Relaxed structures: NbCuZn2

In NbCuZn2, every Nb atom was replaced by Mo or Ta. Each began in the structure of NbCuZn2, and the atoms and the lattice relaxed within its symmetry.

NbCuZn2 (P4/mmm), relaxed in PBEsol (our DFT code):
{"group": "P4/mmm", "cell": {"a": 2.785, "c": 7.172}, "sites": [["Cu", "1b", 0, 0, 0.5], ["Nb", "1a", 0, 0, 0], ["Zn", "2h", 0.5, 0.5, 0.2791]]}

NbCuZn2 (P4/mmm), relaxed in LDA (GPAW):
{"group": "P4/mmm", "cell": {"a": 2.759, "c": 7.051}, "sites": [["Cu", "1b", 0, 0, 0.5], ["Nb", "1a", 0, 0, 0], ["Zn", "2h", 0.5, 0.5, 0.28]]}

NbCuZn2 (P4/mmm), relaxed in r2SCAN-L (VASP):
{"group": "P4/mmm", "cell": {"a": 2.816, "c": 7.249}, "sites": [["Cu", "1b", 0, 0, 0.5], ["Nb", "1a", 0, 0, 0], ["Zn", "2h", 0.5, 0.5, 0.2787]]}

NbCuZn2 (P4/mmm), relaxed in r2SCAN+SOC (our DFT code):
{"group": "P4/mmm", "cell": {"a": 2.811, "c": 7.167}, "sites": [["Cu", "1b", 0, 0, 0.5], ["Nb", "1a", 0, 0, 0], ["Zn", "2h", 0.5, 0.5, 0.2808]]}

NbCuZn2 (P4/mmm), relaxed in HSE06 (our DFT code):
{"group": "P4/mmm", "cell": {"a": 2.811, "c": 7.354}, "sites": [["Cu", "1b", 0, 0, 0.5], ["Nb", "1a", 0, 0, 0], ["Zn", "2h", 0.5, 0.5, 0.2761]]}

NbCuZn2 (P4/mmm), relaxed in HISS (our DFT code):
{"group": "P4/mmm", "cell": {"a": 2.803, "c": 7.327}, "sites": [["Cu", "1b", 0, 0, 0.5], ["Nb", "1a", 0, 0, 0], ["Zn", "2h", 0.5, 0.5, 0.2768]]}

NbCuZn2 (P4/mmm), relaxed in vdW-DF-C09 (SIESTA):
{"group": "P4/mmm", "cell": {"a": 2.784, "c": 7.171}, "sites": [["Cu", "1b", 0, 0, 0.5], ["Nb", "1a", 0, 0, 0], ["Zn", "2h", 0.5, 0.5, 0.2804]]}

MoCuZn2 (P4/mmm), relaxed in PBEsol (our DFT code):
{"group": "P4/mmm", "cell": {"a": 2.619, "c": 7.744}, "sites": [["Cu", "1b", 0, 0, 0.5], ["Mo", "1a", 0, 0, 0], ["Zn", "2h", 0.5, 0.5, 0.2674]]}

MoCuZn2 (P4/mmm), relaxed in LDA (GPAW):
{"group": "P4/mmm", "cell": {"a": 2.595, "c": 7.621}, "sites": [["Cu", "1b", 0, 0, 0.5], ["Mo", "1a", 0, 0, 0], ["Zn", "2h", 0.5, 0.5, 0.2683]]}

MoCuZn2 (P4/mmm), relaxed in r2SCAN+SOC (our DFT code):
{"group": "P4/mmm", "cell": {"a": 2.633, "c": 7.782}, "sites": [["Cu", "1b", 0, 0, 0.5], ["Mo", "1a", 0, 0, 0], ["Zn", "2h", 0.5, 0.5, 0.2679]]}

MoCuZn2 (P4/mmm), relaxed in HISS (our DFT code):
{"group": "P4/mmm", "cell": {"a": 2.607, "c": 8.024}, "sites": [["Cu", "1b", 0, 0, 0.5], ["Mo", "1a", 0, 0, 0], ["Zn", "2h", 0.5, 0.5, 0.2632]]}

TaCuZn2 (P4/mmm), relaxed in r2SCAN (our DFT code):
{"group": "P4/mmm", "cell": {"a": 2.812, "c": 7.129}, "sites": [["Cu", "1b", 0, 0, 0.5], ["Ta", "1a", 0, 0, 0], ["Zn", "2h", 0.5, 0.5, 0.2798]]}

TaCuZn2 (P4/mmm), relaxed in LDA (GPAW):
{"group": "P4/mmm", "cell": {"a": 2.767, "c": 7.013}, "sites": [["Cu", "1b", 0, 0, 0.5], ["Ta", "1a", 0, 0, 0], ["Zn", "2h", 0.5, 0.5, 0.2798]]}

TaCuZn2 (P4/mmm), relaxed in r2SCAN-L (VASP):
{"group": "P4/mmm", "cell": {"a": 2.82, "c": 7.198}, "sites": [["Cu", "1b", 0, 0, 0.5], ["Ta", "1a", 0, 0, 0], ["Zn", "2h", 0.5, 0.5, 0.2784]]}

TaCuZn2 (P4/mmm), relaxed in r2SCAN+SOC (our DFT code):
{"group": "P4/mmm", "cell": {"a": 2.811, "c": 7.13}, "sites": [["Cu", "1b", 0, 0, 0.5], ["Ta", "1a", 0, 0, 0], ["Zn", "2h", 0.5, 0.5, 0.2795]]}

TaCuZn2 (P4/mmm), relaxed in HSE06 (our DFT code):
{"group": "P4/mmm", "cell": {"a": 2.812, "c": 7.353}, "sites": [["Cu", "1b", 0, 0, 0.5], ["Ta", "1a", 0, 0, 0], ["Zn", "2h", 0.5, 0.5, 0.2759]]}

TaCuZn2 (P4/mmm), relaxed in HISS (our DFT code):
{"group": "P4/mmm", "cell": {"a": 2.82, "c": 7.227}, "sites": [["Cu", "1b", 0, 0, 0.5], ["Ta", "1a", 0, 0, 0], ["Zn", "2h", 0.5, 0.5, 0.2774]]}

TaCuZn2 (P4/mmm), relaxed in vdW-DF-C09 (SIESTA):
{"group": "P4/mmm", "cell": {"a": 2.789, "c": 7.135}, "sites": [["Cu", "1b", 0, 0, 0.5], ["Ta", "1a", 0, 0, 0], ["Zn", "2h", 0.5, 0.5, 0.2799]]}
